Relaxed structures: CaMgGa2

In CaMgGa2, one Mg atom in 8 was replaced by Al or Ag. All runs used one cell of 32 atoms, in which the atoms and the lattice relaxed.

CaMgGa2 (P4/mmm), relaxed in r2SCAN (our DFT code):
{"group": "P4/mmm", "cell": {"a": 3.457, "c": 7.031}, "sites": [["Ca", "1a", 0, 0, 0], ["Ga", "2h", 0.5, 0.5, 0.2892], ["Mg", "1b", 0, 0, 0.5]]}

CaMgGa2 (P4/mmm), relaxed in PBEsol (GPAW):
{"group": "P4/mmm", "cell": {"a": 3.446, "c": 7.012}, "sites": [["Ca", "1a", 0, 0, 0], ["Ga", "2h", 0.5, 0.5, 0.2859], ["Mg", "1b", 0, 0, 0.5]]}

CaMgGa2 (P4/mmm), relaxed in PBEsol+SOC (our DFT code):
{"group": "P4/mmm", "cell": {"a": 3.437, "c": 6.994}, "sites": [["Ca", "1a", 0, 0, 0], ["Ga", "2h", 0.5, 0.5, 0.2863], ["Mg", "1b", 0, 0, 0.5]]}

CaMgGa2 (P4/mmm), relaxed in r2SCAN+D3(BJ)-ATM (our DFT code):
{"group": "P4/mmm", "cell": {"a": 3.436, "c": 6.994}, "sites": [["Ca", "1a", 0, 0, 0], ["Ga", "2h", 0.5, 0.5, 0.289], ["Mg", "1b", 0, 0, 0.5]]}

CaMgGa2 (P4/mmm), relaxed in HSE06 (our DFT code):
{"group": "P4/mmm", "cell": {"a": 3.486, "c": 7.082}, "sites": [["Ca", "1a", 0, 0, 0], ["Ga", "2h", 0.5, 0.5, 0.2895], ["Mg", "1b", 0, 0, 0.5]]}

CaMgGa2 (P4/mmm), relaxed in HSEsol (our DFT code):
{"group": "P4/mmm", "cell": {"a": 3.445, "c": 7.011}, "sites": [["Ca", "1a", 0, 0, 0], ["Ga", "2h", 0.5, 0.5, 0.2889], ["Mg", "1b", 0, 0, 0.5]]}

Al substituting for Mg in CaMgGa2 (P4/mmm), 1 in 8, relaxed in r2SCAN (our DFT code):
{"group": "I4/mmm", "cell": {"a": 9.791, "c": 13.953}, "sites": [["Al", "2a", 0, 0, 0], ["Ca", "4d", 0, 0.5, 0.25], ["Ca", "4e", 0, 0, 0.2493], ["Ca", "8f", 0.25, 0.25, 0.25], ["Ga", "16n", 0, 0.2404, 0.1029], ["Ga", "16n", 0, 0.2485, 0.3948], ["Mg", "2b", 0, 0, 0.5], ["Mg", "4c", 0, 0.5, 0], ["Mg", "8h", 0.248, 0.248, 0.5]]}

Al substituting for Mg in CaMgGa2 (P4/mmm), 1 in 8, relaxed in PBEsol (GPAW):
{"group": "I4/mmm", "cell": {"a": 9.75, "c": 13.949}, "sites": [["Al", "2a", 0, 0, 0], ["Ca", "4d", 0, 0.5, 0.25], ["Ca", "4e", 0, 0, 0.249], ["Ca", "8f", 0.25, 0.25, 0.25], ["Ga", "16n", 0, 0.2422, 0.105], ["Ga", "16n", 0, 0.2488, 0.3927], ["Mg", "2b", 0, 0, 0.5], ["Mg", "4c", 0, 0.5, 0], ["Mg", "8h", 0.248, 0.248, 0.5]]}

Al substituting for Mg in CaMgGa2 (P4/mmm), 1 in 8, relaxed in PBEsol+SOC (our DFT code):
{"group": "I4/mmm", "cell": {"a": 9.725, "c": 13.902}, "sites": [["Al", "2a", 0, 0, 0], ["Ca", "4d", 0, 0.5, 0.25], ["Ca", "4e", 0, 0, 0.2491], ["Ca", "8f", 0.25, 0.25, 0.25], ["Ga", "16n", 0, 0.2416, 0.1046], ["Ga", "16n", 0, 0.2487, 0.393], ["Mg", "2b", 0, 0, 0.5], ["Mg", "4c", 0, 0.5, 0], ["Mg", "8h", 0.248, 0.248, 0.5]]}

Al substituting for Mg in CaMgGa2 (P4/mmm), 1 in 8, relaxed in r2SCAN+D3(BJ)-ATM (our DFT code):
{"group": "I4/mmm", "cell": {"a": 9.726, "c": 13.889}, "sites": [["Al", "2a", 0, 0, 0], ["Ca", "4d", 0, 0.5, 0.25], ["Ca", "4e", 0, 0, 0.2492], ["Ca", "8f", 0.25, 0.25, 0.25], ["Ga", "16n", 0, 0.241, 0.1032], ["Ga", "16n", 0, 0.2484, 0.3946], ["Mg", "2b", 0, 0, 0.5], ["Mg", "4c", 0, 0.5, 0], ["Mg", "8h", 0.2481, 0.2481, 0.5]]}

Al substituting for Mg in CaMgGa2 (P4/mmm), 1 in 8, relaxed in HSE06 (our DFT code):
{"group": "I4/mmm", "cell": {"a": 9.874, "c": 14.057}, "sites": [["Al", "2a", 0, 0, 0], ["Ca", "4d", 0, 0.5, 0.25], ["Ca", "4e", 0, 0, 0.2493], ["Ca", "8f", 0.25, 0.25, 0.25], ["Ga", "16n", 0, 0.2404, 0.1028], ["Ga", "16n", 0, 0.2484, 0.3949], ["Mg", "2b", 0, 0, 0.5], ["Mg", "4c", 0, 0.5, 0], ["Mg", "8h", 0.2478, 0.2478, 0.5]]}

Al substituting for Mg in CaMgGa2 (P4/mmm), 1 in 8, relaxed in HSEsol (our DFT code):
{"group": "I4/mmm", "cell": {"a": 9.757, "c": 13.918}, "sites": [["Al", "2a", 0, 0, 0], ["Ca", "4d", 0, 0.5, 0.25], ["Ca", "4e", 0, 0, 0.2492], ["Ca", "8f", 0.25, 0.25, 0.25], ["Ga", "16n", 0, 0.2406, 0.1032], ["Ga", "16n", 0, 0.2482, 0.3946], ["Mg", "2b", 0, 0, 0.5], ["Mg", "4c", 0, 0.5, 0], ["Mg", "8h", 0.2479, 0.2479, 0.5]]}

Ag substituting for Mg in CaMgGa2 (P4/mmm), 1 in 8, relaxed in r2SCAN (our DFT code):
{"group": "I4/mmm", "cell": {"a": 9.773, "c": 14.037}, "sites": [["Ag", "2a", 0, 0, 0], ["Ca", "4d", 0, 0.5, 0.25], ["Ca", "4e", 0, 0, 0.2494], ["Ca", "8f", 0.25, 0.25, 0.25], ["Ga", "16n", 0, 0.2445, 0.1032], ["Ga", "16n", 0, 0.2484, 0.3948], ["Mg", "2b", 0, 0, 0.5], ["Mg", "4c", 0, 0.5, 0], ["Mg", "8h", 0.2484, 0.2484, 0.5]]}

Ag substituting for Mg in CaMgGa2 (P4/mmm), 1 in 8, relaxed in PBEsol (GPAW):
{"group": "I4/mmm", "cell": {"a": 9.727, "c": 14.009}, "sites": [["Ag", "2a", 0, 0, 0], ["Ca", "4d", 0, 0.5, 0.25], ["Ca", "4e", 0, 0, 0.2499], ["Ca", "8f", 0.25, 0.25, 0.25], ["Ga", "16n", 0, 0.2425, 0.1047], ["Ga", "16n", 0, 0.2481, 0.3931], ["Mg", "2b", 0, 0, 0.5], ["Mg", "4c", 0, 0.5, 0], ["Mg", "8h", 0.2483, 0.2483, 0.5]]}

Ag substituting for Mg in CaMgGa2 (P4/mmm), 1 in 8, relaxed in PBEsol+SOC (our DFT code):
{"group": "I4/mmm", "cell": {"a": 9.706, "c": 13.966}, "sites": [["Ag", "2a", 0, 0, 0], ["Ca", "4d", 0, 0.5, 0.25], ["Ca", "4e", 0, 0, 0.2497], ["Ca", "8f", 0.25, 0.25, 0.25], ["Ga", "16n", 0, 0.2431, 0.1046], ["Ga", "16n", 0, 0.2481, 0.3934], ["Mg", "2b", 0, 0, 0.5], ["Mg", "4c", 0, 0.5, 0], ["Mg", "8h", 0.2484, 0.2484, 0.5]]}

Ag substituting for Mg in CaMgGa2 (P4/mmm), 1 in 8, relaxed in r2SCAN+D3(BJ)-ATM (our DFT code):
{"group": "I4/mmm", "cell": {"a": 9.708, "c": 13.971}, "sites": [["Ag", "2a", 0, 0, 0], ["Ca", "4d", 0, 0.5, 0.25], ["Ca", "4e", 0, 0, 0.2494], ["Ca", "8f", 0.25, 0.25, 0.25], ["Ga", "16n", 0, 0.2448, 0.1035], ["Ga", "16n", 0, 0.2483, 0.3947], ["Mg", "2b", 0, 0, 0.5], ["Mg", "4c", 0, 0.5, 0], ["Mg", "8h", 0.2485, 0.2485, 0.5]]}

Ag substituting for Mg in CaMgGa2 (P4/mmm), 1 in 8, relaxed in HSE06 (our DFT code):
{"group": "I4/mmm", "cell": {"a": 9.852, "c": 14.149}, "sites": [["Ag", "2a", 0, 0, 0], ["Ca", "4d", 0, 0.5, 0.25], ["Ca", "4e", 0, 0, 0.2496], ["Ca", "8f", 0.25, 0.25, 0.25], ["Ga", "16n", 0, 0.2447, 0.103], ["Ga", "16n", 0, 0.2486, 0.3951], ["Mg", "2b", 0, 0, 0.5], ["Mg", "4c", 0, 0.5, 0], ["Mg", "8h", 0.2484, 0.2484, 0.5]]}

Ag substituting for Mg in CaMgGa2 (P4/mmm), 1 in 8, relaxed in HSEsol (our DFT code):
{"group": "I4/mmm", "cell": {"a": 9.733, "c": 14.001}, "sites": [["Ag", "2a", 0, 0, 0], ["Ca", "4d", 0, 0.5, 0.25], ["Ca", "4e", 0, 0, 0.2497], ["Ca", "8f", 0.25, 0.25, 0.25], ["Ga", "16n", 0, 0.2436, 0.1032], ["Ga", "16n", 0, 0.2481, 0.3948], ["Mg", "2b", 0, 0, 0.5], ["Mg", "4c", 0, 0.5, 0], ["Mg", "8h", 0.2484, 0.2484, 0.5]]}
